Relaxed structures: KB2SbO6

In KB2SbO6, every Sb atom was replaced by As or Bi. Each began in the structure of KB2SbO6, and the atoms and the lattice relaxed within its symmetry.

KB2SbO6 (R-3), relaxed in HSE06 (VASP):
{"group": "R-3", "cell": {"a": 4.892, "c": 18.394}, "sites": [["B", "6c", 0, 0, 0.2255], ["K", "3a", 0, 0, 0], ["O", "18f", 0.029, 0.6102, 0.8956], ["Sb", "3b", 0, 0, 0.5]]}

KB2SbO6 (R-3), relaxed in PBEsol (VASP):
{"group": "R-3", "cell": {"a": 4.893, "c": 18.283}, "sites": [["B", "6c", 0, 0, 0.2257], ["K", "3a", 0, 0, 0], ["O", "18f", 0.0303, 0.6183, 0.8963], ["Sb", "3b", 0, 0, 0.5]]}

KB2SbO6 (R-3), relaxed in SCAN (GPAW):
{"group": "R-3", "cell": {"a": 4.869, "c": 18.198}, "sites": [["B", "6c", 0, 0, 0.226], ["K", "3a", 0, 0, 0], ["O", "18f", 0.0288, 0.6138, 0.896], ["Sb", "3b", 0, 0, 0.5]]}

KB2SbO6 (R-3), relaxed in optB88-vdW (SIESTA):
{"group": "R-3", "cell": {"a": 4.933, "c": 18.2}, "sites": [["B", "6c", 0, 0, 0.2274], ["K", "3a", 0, 0, 0], ["O", "18f", 0.0331, 0.407, 0.8982], ["Sb", "3b", 0, 0, 0.5]]}

KB2AsO6 (R-3), relaxed in HSE06 (VASP):
{"group": "R-3", "cell": {"a": 4.686, "c": 18.31}, "sites": [["As", "3b", 0, 0, 0.5], ["B", "6c", 0, 0, 0.2195], ["K", "3a", 0, 0, 0], ["O", "18f", 0.0145, 0.6044, 0.8912]]}

KB2AsO6 (R-3), relaxed in PBEsol (VASP):
{"group": "R-3", "cell": {"a": 4.698, "c": 18.148}, "sites": [["As", "3b", 0, 0, 0.5], ["B", "6c", 0, 0, 0.22], ["K", "3a", 0, 0, 0], ["O", "18f", 0.0161, 0.4047, 0.8923]]}

KB2AsO6 (R-3), relaxed in SCAN (GPAW):
{"group": "R-3", "cell": {"a": 4.68, "c": 18.129}, "sites": [["As", "3b", 0, 0, 0.5], ["B", "6c", 0, 0, 0.2203], ["K", "3a", 0, 0, 0], ["O", "18f", 0.0159, 0.6096, 0.8921]]}

KB2BiO6 (R-3), relaxed in HSE06 (VASP):
{"group": "R-3", "cell": {"a": 4.989, "c": 18.804}, "sites": [["B", "6c", 0, 0, 0.2275], ["Bi", "3b", 0, 0, 0.5], ["K", "3a", 0, 0, 0], ["O", "18f", 0.0391, 0.7463, 0.2309]]}

KB2BiO6 (R-3), relaxed in PBEsol (VASP):
{"group": "R-3", "cell": {"a": 5.007, "c": 18.704}, "sites": [["B", "6c", 0, 0, 0.2282], ["Bi", "3b", 0, 0, 0.5], ["K", "3a", 0, 0, 0], ["O", "18f", 0.0289, 0.74, 0.2319]]}

KB2BiO6 (R-3), relaxed in SCAN (GPAW):
{"group": "R-3", "cell": {"a": 4.982, "c": 18.53}, "sites": [["B", "6c", 0, 0, 0.2289], ["Bi", "3b", 0, 0, 0.5], ["K", "3a", 0, 0, 0], ["O", "18f", 0.0338, 0.7429, 0.2323]]}

KB2BiO6 (R-3), relaxed in optB88-vdW (SIESTA):
{"group": "R-3", "cell": {"a": 5.07, "c": 18.637}, "sites": [["B", "6c", 0, 0, 0.2305], ["Bi", "3b", 0, 0, 0.5], ["K", "3a", 0, 0, 0], ["O", "18f", 0.0199, 0.2839, 0.2341]]}

KB2AsO6 (R-3), held on the lattice of KB2SbO6, relaxed in HSE06 (VASP):
{"group": "R-3", "cell": {"a": 4.893, "c": 18.395}, "sites": [["As", "3b", 0, 0, 0.5], ["B", "6c", 0, 0, 0.218], ["K", "3a", 0, 0, 0], ["O", "18f", 0.0169, 0.4349, 0.8903]]}

KB2AsO6 (R-3), held on the lattice of KB2SbO6, relaxed in PBEsol (VASP):
{"group": "R-3", "cell": {"a": 4.893, "c": 18.283}, "sites": [["As", "3b", 0, 0, 0.5], ["B", "6c", 0, 0, 0.2185], ["K", "3a", 0, 0, 0], ["O", "18f", 0.0189, 0.5929, 0.8913]]}

KB2AsO6 (R-3), held on the lattice of KB2SbO6, relaxed in r2SCAN (VASP):
{"group": "R-3", "cell": {"a": 4.891, "c": 18.182}, "sites": [["As", "3b", 0, 0, 0.5], ["B", "6c", 0, 0, 0.2188], ["K", "3a", 0, 0, 0], ["O", "18f", 0.0174, 0.5866, 0.8912]]}

KB2AsO6 (R-3), held on the lattice of KB2SbO6, relaxed in SCAN (GPAW):
{"group": "R-3", "cell": {"a": 4.869, "c": 18.198}, "sites": [["As", "3b", 0, 0, 0.5], ["B", "6c", 0, 0, 0.219], ["K", "3a", 0, 0, 0], ["O", "18f", 0.0185, 0.4268, 0.8914]]}
